Relaxed structures: CrIr3

In CrIr3, one Cr atom in 8 was replaced by Ag or In. All runs used one cell of 32 atoms, in which the atoms and the lattice relaxed.

Ag substituting for Cr in CrIr3 (Pm-3m), 1 in 8, spin-polarized, relaxed in r2SCAN:
{"group": "Pm-3m", "cell": {"a": 7.634}, "sites": [["Ag", "1a", 0, 0, 0], ["Cr", "1b", 0.5, 0.5, 0.5], ["Cr", "3c", 0, 0.5, 0.5], ["Cr", "3d", 0, 0, 0.5], ["Ir", "12i", 0, 0.2551, 0.2551], ["Ir", "12j", 0.2505, 0.2505, 0.5]]}

Ag substituting for Cr in CrIr3 (Pm-3m), 1 in 8, spin-polarized, relaxed in PBEsol:
{"group": "Pm-3m", "cell": {"a": 7.573}, "sites": [["Ag", "1a", 0, 0, 0], ["Cr", "1b", 0.5, 0.5, 0.5], ["Cr", "3c", 0, 0.5, 0.5], ["Cr", "3d", 0, 0, 0.5], ["Ir", "12i", 0, 0.2559, 0.2559], ["Ir", "12j", 0.2506, 0.2506, 0.5]]}

In substituting for Cr in CrIr3 (Pm-3m), 1 in 8, spin-polarized, relaxed in r2SCAN:
{"group": "Pm-3m", "cell": {"a": 7.648}, "sites": [["Cr", "1b", 0.5, 0.5, 0.5], ["Cr", "3c", 0, 0.5, 0.5], ["Cr", "3d", 0, 0, 0.5], ["In", "1a", 0, 0, 0], ["Ir", "12i", 0, 0.2567, 0.2567], ["Ir", "12j", 0.2509, 0.2509, 0.5]]}

In substituting for Cr in CrIr3 (Pm-3m), 1 in 8, spin-polarized, relaxed in PBEsol:
{"group": "Pm-3m", "cell": {"a": 7.59}, "sites": [["Cr", "1b", 0.5, 0.5, 0.5], ["Cr", "3c", 0, 0.5, 0.5], ["Cr", "3d", 0, 0, 0.5], ["In", "1a", 0, 0, 0], ["Ir", "12i", 0, 0.2574, 0.2574], ["Ir", "12j", 0.2509, 0.2509, 0.5]]}
